Relaxed structures: CrHfCN

In CrHfCN, every Hf atom was replaced by V or Zr. Each began in the structure of CrHfCN, and the atoms and the lattice relaxed within its symmetry.

CrVCN (Pm), held on the lattice of CrHfCN, spin-polarized, relaxed in PBEsol (VASP) (doubtful):
{"group": "Pm", "cell": {"a": 5.196, "b": 3.132, "c": 5.331, "beta": 110.39}, "sites": [["C", "1a", 0.7416, 0, 0.2475], ["C", "1b", 0.7429, 0.5, 0.751], ["Cr", "1a", 0.5233, 0, 0.5522], ["Cr", "1b", 0.5275, 0.5, 0.0313], ["N", "1a", 0.243, 0, 0.7233], ["N", "1b", 0.2361, 0.5, 0.2354], ["V", "1a", 0.9786, 0, 0.9956], ["V", "1b", 0.007, 0.5, 0.4638]]}
